Relaxed structures: YScSi2O7

The Sc and Y atoms of YScSi2O7 were arranged in different patterns on the sites that they share. All patterns used one cell of 22 atoms with 4 of these sites, and the atoms and the lattice relaxed.

YScSi2O7 (C2), C2 order with 100% unlike pairs, relaxed in PBEsol (VASP):
{"group": "C2", "cell": {"a": 6.689, "b": 8.673, "c": 4.696, "beta": 101.63}, "sites": [["O", "2b", 0, 0.0374, 0.5], ["O", "4c", 0.1136, 0.497, 0.2794], ["O", "4c", 0.2166, 0.8415, 0.2246], ["O", "4c", 0.2442, 0.6498, 0.7883], ["Sc", "2a", 0, 0.6858, 0], ["Si", "4c", 0.2216, 0.0013, 0.413], ["Y", "2a", 0, 0.2975, 0]]}

YScSi2O7 (C2/m), C2 order with 67% unlike pairs, relaxed in PBEsol (VASP):
{"group": "C2/m", "cell": {"a": 10.383, "b": 8.657, "c": 6.695, "beta": 117.39}, "sites": [["O", "4i", 0.139, 0, 0.5234], ["O", "4i", 0.1396, 0.5, 0.0314], ["O", "4i", 0.2284, 0, 0.2263], ["O", "8j", 0.1099, 0.3449, 0.3915], ["O", "8j", 0.1106, 0.1565, 0.8518], ["Sc", "4h", 0, 0.1893, 0.5], ["Si", "4i", 0.2037, 0, 0.9667], ["Si", "4i", 0.2098, 0.5, 0.4992], ["Y", "4g", 0, 0.2995, 0]]}

YScSi2O7 (C2/c), C2 order with 33% unlike pairs, relaxed in PBEsol (VASP):
{"group": "C2/c", "cell": {"a": 10.293, "b": 8.767, "c": 6.688, "beta": 116.71}, "sites": [["O", "4c", 0.25, 0.25, 0], ["O", "8f", 0.107, 0.1007, 0.621], ["O", "8f", 0.108, 0.4082, 0.6232], ["O", "8f", 0.141, 0.2601, 0.2812], ["Sc", "4e", 0, 0.4411, 0.25], ["Si", "8f", 0.2044, 0.2523, 0.7328], ["Y", "4e", 0, 0.0588, 0.25]]}
